Relaxed structures: WSSe

In WSSe, one S atom in 8 was replaced by P, Cl or As. All runs used one cell of 24 atoms, in which the atoms and the lattice relaxed.

WSSe (P-3m1), relaxed in PBE+D3(BJ) (GPAW):
{"group": "P-3m1", "cell": {"a": 3.214, "c": 12.457}, "sites": [["S", "2d", "1/3", "2/3", 0.1165], ["Se", "2d", "1/3", "2/3", 0.3783], ["W", "2d", "1/3", "2/3", 0.7597]]}

P substituting for S in WSSe (P-3m1), 1 in 8, relaxed in PBE+D3(BJ) (GPAW):
{"group": "P3m1", "cell": {"a": 6.447, "c": 12.31}, "sites": [["P", "1a", 0, 0, 0.1117], ["S", "1b", "1/3", "2/3", 0.8867], ["S", "3d", 0.3311, 0.1656, 0.8869], ["S", "3d", 0.5003, 0.0007, 0.1141], ["Se", "1a", 0, 0, 0.3774], ["Se", "1b", "1/3", "2/3", 0.623], ["Se", "3d", 0.0018, 0.5009, 0.3773], ["Se", "3d", 0.334, 0.167, 0.6225], ["W", "1a", 0, 0, 0.7614], ["W", "1b", "1/3", "2/3", 0.2375], ["W", "3d", 0.3322, 0.1661, 0.2374], ["W", "3d", 0.5002, 0.0003, 0.7626]]}

Cl substituting for S in WSSe (P-3m1), 1 in 8, spin-polarized, relaxed in PBE+D3(BJ) (GPAW):
{"group": "P3m1", "cell": {"a": 6.413, "c": 12.463}, "sites": [["Cl", "1a", 0, 0, 0.1097], ["S", "1b", "1/3", "2/3", 0.8836], ["S", "3d", 0.001, 0.5005, 0.1163], ["S", "3d", 0.3336, 0.1668, 0.8835], ["Se", "1a", 0, 0, 0.3778], ["Se", "1b", "1/3", "2/3", 0.621], ["Se", "3d", 0.3332, 0.1666, 0.621], ["Se", "3d", 0.5007, 0.0014, 0.3808], ["W", "1a", 0, 0, 0.7595], ["W", "1b", "1/3", "2/3", 0.2412], ["W", "3d", 0.0002, 0.5001, 0.7595], ["W", "3d", 0.3391, 0.1695, 0.2412]]}

As substituting for S in WSSe (P-3m1), 1 in 8, relaxed in PBE+D3(BJ) (GPAW):
{"group": "P3m1", "cell": {"a": 6.457, "c": 12.35}, "sites": [["As", "1a", 0, 0, 0.102], ["S", "1b", "1/3", "2/3", 0.8857], ["S", "3d", 0.3316, 0.1658, 0.8855], ["S", "3d", 0.5002, 0.0004, 0.1165], ["Se", "1a", 0, 0, 0.3765], ["Se", "1b", "1/3", "2/3", 0.6228], ["Se", "3d", 0.002, 0.501, 0.3789], ["Se", "3d", 0.3339, 0.1669, 0.6223], ["W", "1a", 0, 0, 0.7607], ["W", "1b", "1/3", "2/3", 0.2393], ["W", "3d", 0.3352, 0.1676, 0.2395], ["W", "3d", 0.5001, 0.0002, 0.7618]]}
